Crystal record: TaCrMo2N4 (P3m1)

This crystal was derived from TaWMo2N4 (P3m1; itself made from MoN by substitution) by replacing W by Cr.

How was it computed?
PBEsol: plane-wave DFT (Quantum ESPRESSO), gave the structure
MACE-MPA-0: machine-learned potential, relaxed for itself
PBE: plane-wave DFT (VASP), relaxed for itself

Computing times, on virtual CPUs of a shared server
Method | k-points | One run
PBEsol (Quantum ESPRESSO) | 16×16×4 | 2.2 min on 8 CPUs
PBE (VASP) | 16×16×4 | not given
r2SCAN (VASP) | 16×16×4 | not given
MACE-MPA-0 | n/a | under 1 s on 1 CPU
One run is the wall time to compute the 8-atom cell from scratch, at fixed geometry with those k-points, plus any analysis of its bands, orbitals and charges, which differs between methods.

The density of states is a broadened average over interpolated bands, and can be 20% or more from the value at the Fermi level itself. The properties listed below are for a state without spin. A further run found that under PBEsol a magnetic state lies lower, so the missing moment comes from the set-up and isn't that functional's prediction.

What does the calculation predict?
Method | Formation energy (eV/atom) | Volume per atom (Å³) | Bulk modulus (GPa) | Density of states at E_F (states/eV per atom)
PBEsol | −0.800 | 9.58 | n/a | 0.40
MACE-MPA-0 | −0.568 | 9.97 | 357 | n/a
PBE | −0.589 | 9.88 | n/a | 0.43

It has no band gap in PBEsol, and the states at the Fermi level are mainly Cr d and Mo d.

What is known of its stability?
At 0 K, MACE-MPA-0 finds no imaginary vibration in a supercell of 32 atoms.

Where are the atoms?
{"space_group": "P3m1 (No. 156)", "abc_angstrom": [2.837, 2.837, 10.999], "angles": [90, 90, 120], "sites": [["N", "1b", 0.3333, 0.6667, 0.617], ["N", "1c", 0.6667, 0.3333, 0.3879], ["N", "1c", 0.6667, 0.3333, 0.1287], ["N", "1b", 0.3333, 0.6667, 0.8646], ["Mo", "1a", 0, 0, 0.7411], ["Mo", "1a", 0, 0, 0.9986], ["Ta", "1a", 0, 0, 0.2591], ["Cr", "1a", 0, 0, 0.5029]]}